NaBiH4F2 (I4/mmm)

NaBiH4F2 was built from NaSbF6 (Pa-3) by replacing 66.7% of the F by H in an ordered pattern, then replacing Sb by Bi.

Method
We optimised the atoms and lattice with plane-wave PBE in GPAW, keeping the symmetry. We then ran the hybrid B3LYP (VASP) on the result. For comparison we relaxed it with the machine-learned potential PET-MAD-S 1.6.

Computing times, on virtual CPUs of a shared server
Method | k-points | One run
PBE (GPAW) | 6×6×6 | 62 s on 2 CPUs
r2SCAN+rVV10 (VASP) | 6×6×6 | not given
B3LYP (VASP) | 3×3×3 | not given
PET-MAD-S 1.6 | n/a | under 1 s on 1 CPU
One run is the wall time to compute the 8-atom cell from scratch, at fixed geometry with those k-points, plus any analysis of its bands, orbitals and charges, which differs between methods.

A machine-learned potential finds that this structure, once disturbed, distorts and gains at least 356 meV per atom. Spin-orbit coupling is left out of the properties listed below, though the crystal holds Bi.

Structure
The crystal is tetragonal (I4/mmm). Its primitive cell in extended XYZ format, in Å:
8
Lattice="0 4.3483 4.3483 4.305 0 4.3483 4.305 4.3483 0" pbc="T T T"
F 6.456 4.348 4.348
F 2.154 4.348 4.348
H 4.305 6.841 4.348
H 4.305 1.856 4.348
H 4.305 4.348 6.841
H 4.305 4.348 1.856
Na 4.305 4.348 4.348
Bi 0 0 0

Bi has 2 F at 2.15 and 4 H at 1.86 Å.

Properties
Property | Method and value
Band gap (eV) | PBE gives 1.13, B3LYP gives 2.42
Formation energy (eV/atom) | PBE gives −0.484, PET-MAD-S 1.6 gives −0.517
Volume per atom (Å³) | PBE gives 20.35, PET-MAD-S 1.6 gives 17.71
Harmonic-mean electron mass (m_e) | PBE gives 0.802
Harmonic-mean hole mass (m_e) | PBE gives 1.89
Highest TO phonon at Γ (cm⁻¹) | PET-MAD-S 1.6 gives 1692

In PBE the gap is direct; the valence edge is mainly H s; the conduction edge is mainly Bi s and H s.

Stability
At 0 K, local-orbital PBEsol+D3 in the program SIESTA finds it unstable, with imaginary vibration at the zone centre (down to 465i cm⁻¹).